Relaxed structures: Si5C3Ge2

In Si5C3Ge2, every Si atom was replaced by Sn or Pb. Each began in the structure of Si5C3Ge2, and the atoms and the lattice relaxed within its symmetry.

Si5C3Ge2 (P3m1), unstable to distortion according to a learned potential, relaxed in optB88-vdW (VASP):
{"group": "P3m1", "cell": {"a": 3.096, "c": 16.954}, "sites": [["C", "1b", "1/3", "2/3", 0.9499], ["C", "1c", "2/3", "1/3", 0.0993], ["C", "1c", "2/3", "1/3", 0.8006], ["Ge", "1a", 0, 0, 0.2833], ["Ge", "1b", "1/3", "2/3", 0.5696], ["Si", "1a", 0, 0, 0.1358], ["Si", "1b", "1/3", "2/3", 0.4006], ["Si", "1b", "1/3", "2/3", 0.8372], ["Si", "1c", "2/3", "1/3", 0.6871], ["Si", "1c", "2/3", "1/3", 0.9867]]}

Si5C3Ge2 (P3m1), unstable to distortion according to a learned potential, relaxed in SCAN (VASP):
{"group": "P3m1", "cell": {"a": 3.058, "c": 16.716}, "sites": [["C", "1b", "1/3", "2/3", 0.9498], ["C", "1c", "2/3", "1/3", 0.1005], ["C", "1c", "2/3", "1/3", 0.7991], ["Ge", "1a", 0, 0, 0.2848], ["Ge", "1b", "1/3", "2/3", 0.5681], ["Si", "1a", 0, 0, 0.1374], ["Si", "1b", "1/3", "2/3", 0.4016], ["Si", "1b", "1/3", "2/3", 0.8364], ["Si", "1c", "2/3", "1/3", 0.6853], ["Si", "1c", "2/3", "1/3", 0.9872]]}

Si5C3Ge2 (P3m1), unstable to distortion according to a learned potential, relaxed in WC (SIESTA):
{"group": "P3m1", "cell": {"a": 3.077, "c": 16.785}, "sites": [["C", "1b", "1/3", "2/3", 0.9498], ["C", "1c", "2/3", "1/3", 0.1009], ["C", "1c", "2/3", "1/3", 0.7989], ["Ge", "1a", 0, 0, 0.2852], ["Ge", "1b", "1/3", "2/3", 0.5659], ["Si", "1a", 0, 0, 0.1379], ["Si", "1b", "1/3", "2/3", 0.403], ["Si", "1b", "1/3", "2/3", 0.8362], ["Si", "1c", "2/3", "1/3", 0.6849], ["Si", "1c", "2/3", "1/3", 0.9873]]}

Sn5C3Ge2 (P3m1), unstable to distortion according to a learned potential, relaxed in PBEsol (GPAW):
{"group": "P3m1", "cell": {"a": 3.538, "c": 18.562}, "sites": [["C", "1b", "1/3", "2/3", 0.9481], ["C", "1c", "2/3", "1/3", 0.1049], ["C", "1c", "2/3", "1/3", 0.7912], ["Ge", "1a", 0, 0, 0.2917], ["Ge", "1b", "1/3", "2/3", 0.5754], ["Sn", "1a", 0, 0, 0.146], ["Sn", "1b", "1/3", "2/3", 0.4001], ["Sn", "1b", "1/3", "2/3", 0.831], ["Sn", "1c", "2/3", "1/3", 0.6737], ["Sn", "1c", "2/3", "1/3", 0.988]]}

Sn5C3Ge2 (P3m1), unstable to distortion according to a learned potential, relaxed in optB88-vdW (VASP):
{"group": "P3m1", "cell": {"a": 3.607, "c": 18.949}, "sites": [["C", "1b", "1/3", "2/3", 0.9482], ["C", "1c", "2/3", "1/3", 0.1036], ["C", "1c", "2/3", "1/3", 0.7923], ["Ge", "1a", 0, 0, 0.29], ["Ge", "1b", "1/3", "2/3", 0.5794], ["Sn", "1a", 0, 0, 0.1445], ["Sn", "1b", "1/3", "2/3", 0.3977], ["Sn", "1b", "1/3", "2/3", 0.8315], ["Sn", "1c", "2/3", "1/3", 0.6753], ["Sn", "1c", "2/3", "1/3", 0.9875]]}

Sn5C3Ge2 (P3m1), unstable to distortion according to a learned potential, relaxed in SCAN (VASP):
{"group": "P3m1", "cell": {"a": 3.6, "c": 18.755}, "sites": [["C", "1b", "1/3", "2/3", 0.9498], ["C", "1c", "2/3", "1/3", 0.1052], ["C", "1c", "2/3", "1/3", 0.7943], ["Ge", "1a", 0, 0, 0.288], ["Ge", "1b", "1/3", "2/3", 0.5848], ["Sn", "1a", 0, 0, 0.1452], ["Sn", "1b", "1/3", "2/3", 0.3845], ["Sn", "1b", "1/3", "2/3", 0.8326], ["Sn", "1c", "2/3", "1/3", 0.6771], ["Sn", "1c", "2/3", "1/3", 0.9884]]}

Sn5C3Ge2 (P3m1), unstable to distortion according to a learned potential, relaxed in WC (SIESTA):
{"group": "P3m1", "cell": {"a": 3.568, "c": 18.746}, "sites": [["C", "1b", "1/3", "2/3", 0.9479], ["C", "1c", "2/3", "1/3", 0.1048], ["C", "1c", "2/3", "1/3", 0.7907], ["Ge", "1a", 0, 0, 0.2917], ["Ge", "1b", "1/3", "2/3", 0.5739], ["Sn", "1a", 0, 0, 0.1462], ["Sn", "1b", "1/3", "2/3", 0.4034], ["Sn", "1b", "1/3", "2/3", 0.8307], ["Sn", "1c", "2/3", "1/3", 0.6727], ["Sn", "1c", "2/3", "1/3", 0.988]]}

Pb5C3Ge2 (P3m1), unstable to distortion according to a learned potential, relaxed in PBEsol (GPAW):
{"group": "P3m1", "cell": {"a": 3.685, "c": 19.191}, "sites": [["C", "1b", "1/3", "2/3", 0.9487], ["C", "1c", "2/3", "1/3", 0.1077], ["C", "1c", "2/3", "1/3", 0.7881], ["Ge", "1a", 0, 0, 0.2955], ["Ge", "1b", "1/3", "2/3", 0.5703], ["Pb", "1a", 0, 0, 0.1501], ["Pb", "1b", "1/3", "2/3", 0.4006], ["Pb", "1b", "1/3", "2/3", 0.8298], ["Pb", "1c", "2/3", "1/3", 0.6697], ["Pb", "1c", "2/3", "1/3", 0.9895]]}

Pb5C3Ge2 (P3m1), unstable to distortion according to a learned potential, relaxed in optB88-vdW (VASP):
{"group": "P3m1", "cell": {"a": 3.777, "c": 19.679}, "sites": [["C", "1b", "1/3", "2/3", 0.9488], ["C", "1c", "2/3", "1/3", 0.1077], ["C", "1c", "2/3", "1/3", 0.7879], ["Ge", "1a", 0, 0, 0.2959], ["Ge", "1b", "1/3", "2/3", 0.5703], ["Pb", "1a", 0, 0, 0.15], ["Pb", "1b", "1/3", "2/3", 0.4004], ["Pb", "1b", "1/3", "2/3", 0.8297], ["Pb", "1c", "2/3", "1/3", 0.6696], ["Pb", "1c", "2/3", "1/3", 0.9895]]}

Pb5C3Ge2 (P3m1), unstable to distortion according to a learned potential, relaxed in SCAN (VASP):
{"group": "P3m1", "cell": {"a": 3.77, "c": 19.347}, "sites": [["C", "1b", "1/3", "2/3", 0.9495], ["C", "1c", "2/3", "1/3", 0.109], ["C", "1c", "2/3", "1/3", 0.7883], ["Ge", "1a", 0, 0, 0.2947], ["Ge", "1b", "1/3", "2/3", 0.5771], ["Pb", "1a", 0, 0, 0.1511], ["Pb", "1b", "1/3", "2/3", 0.3911], ["Pb", "1b", "1/3", "2/3", 0.8296], ["Pb", "1c", "2/3", "1/3", 0.6698], ["Pb", "1c", "2/3", "1/3", 0.9898]]}

Pb5C3Ge2 (P3m1), unstable to distortion according to a learned potential, relaxed in WC (SIESTA):
{"group": "P3m1", "cell": {"a": 3.722, "c": 19.445}, "sites": [["C", "1b", "1/3", "2/3", 0.9489], ["C", "1c", "2/3", "1/3", 0.1083], ["C", "1c", "2/3", "1/3", 0.7876], ["Ge", "1a", 0, 0, 0.2964], ["Ge", "1b", "1/3", "2/3", 0.5658], ["Pb", "1a", 0, 0, 0.1512], ["Pb", "1b", "1/3", "2/3", 0.404], ["Pb", "1b", "1/3", "2/3", 0.8296], ["Pb", "1c", "2/3", "1/3", 0.6682], ["Pb", "1c", "2/3", "1/3", 0.99]]}
